Relaxed structures: Ca3SnO

Superlattices of Ca3SnO and Ca3GeO were built with (110) interfaces. Each has n planes of Sn and then n of Ge, and n was varied. Each stands free: its atoms and lattice relaxed, so the two kinds of layer share one in-plane lattice. The two pure crystals are given unstrained, in the same structure.

Ca3SnO (Pm-3m), relaxed in SOGGA (VASP):
{"group": "Pm-3m", "cell": {"a": 4.774}, "sites": [["Ca", "3c", 0, 0.5, 0.5], ["O", "1b", 0.5, 0.5, 0.5], ["Sn", "1a", 0, 0, 0]]}

Ca6SnGeO2 (P4/mmm), 1 + 1 superlattice, relaxed in HSE06 (VASP):
{"group": "P4/mmm", "cell": {"a": 6.759, "c": 4.775}, "sites": [["Ca", "2f", 0, 0.5, 0], ["Ca", "4k", 0.2466, 0.2466, 0.5], ["Ge", "1a", 0, 0, 0], ["O", "2e", 0, 0.5, 0.5], ["Sn", "1c", 0.5, 0.5, 0]]}

Ca6SnGeO2 (P4/mmm), 1 + 1 superlattice, relaxed in PBEsol (GPAW):
{"group": "P4/mmm", "cell": {"a": 6.696, "c": 4.728}, "sites": [["Ca", "2f", 0, 0.5, 0], ["Ca", "4k", 0.2466, 0.2466, 0.5], ["Ge", "1a", 0, 0, 0], ["O", "2e", 0, 0.5, 0.5], ["Sn", "1c", 0.5, 0.5, 0]]}

Ca6SnGeO2 (P4/mmm), 1 + 1 superlattice, relaxed in r2SCAN (VASP):
{"group": "P4/mmm", "cell": {"a": 6.751, "c": 4.768}, "sites": [["Ca", "2f", 0, 0.5, 0], ["Ca", "4k", 0.2464, 0.2464, 0.5], ["Ge", "1a", 0, 0, 0], ["O", "2e", 0, 0.5, 0.5], ["Sn", "1c", 0.5, 0.5, 0]]}

Ca6SnGeO2 (P4/mmm), 1 + 1 superlattice, relaxed in SOGGA (VASP):
{"group": "P4/mmm", "cell": {"a": 6.682, "c": 4.718}, "sites": [["Ca", "2f", 0, 0.5, 0], ["Ca", "4k", 0.2464, 0.2464, 0.5], ["Ge", "1a", 0, 0, 0], ["O", "2e", 0, 0.5, 0.5], ["Sn", "1c", 0.5, 0.5, 0]]}

Ca6SnGeO2 (Pmma), 2 + 2 superlattice, relaxed in PBEsol (GPAW):
{"group": "Pmma", "cell": {"a": 6.697, "b": 4.731, "c": 13.38}, "sites": [["Ca", "2b", 0, 0.5, 0], ["Ca", "2d", 0, 0.5, 0.5], ["Ca", "2e", 0.25, 0, 0.1291], ["Ca", "2e", 0.25, 0, 0.6208], ["Ca", "4j", 0.003, 0.5, 0.2533], ["Ge", "2e", 0.25, 0, 0.3766], ["O", "2f", 0.25, 0.5, 0.127], ["O", "2f", 0.25, 0.5, 0.623], ["Sn", "2e", 0.25, 0, 0.8735]]}

Ca6SnGeO2 (Pmma), 2 + 2 superlattice, relaxed in r2SCAN (VASP):
{"group": "Pmma", "cell": {"a": 6.752, "b": 4.771, "c": 13.489}, "sites": [["Ca", "2b", 0, 0.5, 0], ["Ca", "2d", 0, 0.5, 0.5], ["Ca", "2e", 0.25, 0, 0.1294], ["Ca", "2e", 0.25, 0, 0.6204], ["Ca", "4j", 0.003, 0.5, 0.2535], ["Ge", "2e", 0.25, 0, 0.3768], ["O", "2f", 0.25, 0.5, 0.1273], ["O", "2f", 0.25, 0.5, 0.6228], ["Sn", "2e", 0.25, 0, 0.8733]]}

Ca6SnGeO2 (Pmma), 2 + 2 superlattice, relaxed in SOGGA (VASP):
{"group": "Pmma", "cell": {"a": 6.683, "b": 4.721, "c": 13.352}, "sites": [["Ca", "2b", 0, 0.5, 0], ["Ca", "2d", 0, 0.5, 0.5], ["Ca", "2e", 0.25, 0, 0.1292], ["Ca", "2e", 0.25, 0, 0.6207], ["Ca", "4j", 0.0031, 0.5, 0.2534], ["Ge", "2e", 0.25, 0, 0.3767], ["O", "2f", 0.25, 0.5, 0.1271], ["O", "2f", 0.25, 0.5, 0.623], ["Sn", "2e", 0.25, 0, 0.8734]]}

Ca3GeO (Pm-3m), relaxed in HSE06 (VASP):
{"group": "Pm-3m", "cell": {"a": 4.723}, "sites": [["Ca", "3c", 0, 0.5, 0.5], ["Ge", "1a", 0, 0, 0], ["O", "1b", 0.5, 0.5, 0.5]]}

Ca3GeO (Pm-3m), relaxed in SOGGA (VASP):
{"group": "Pm-3m", "cell": {"a": 4.67}, "sites": [["Ca", "3c", 0, 0.5, 0.5], ["Ge", "1a", 0, 0, 0], ["O", "1b", 0.5, 0.5, 0.5]]}
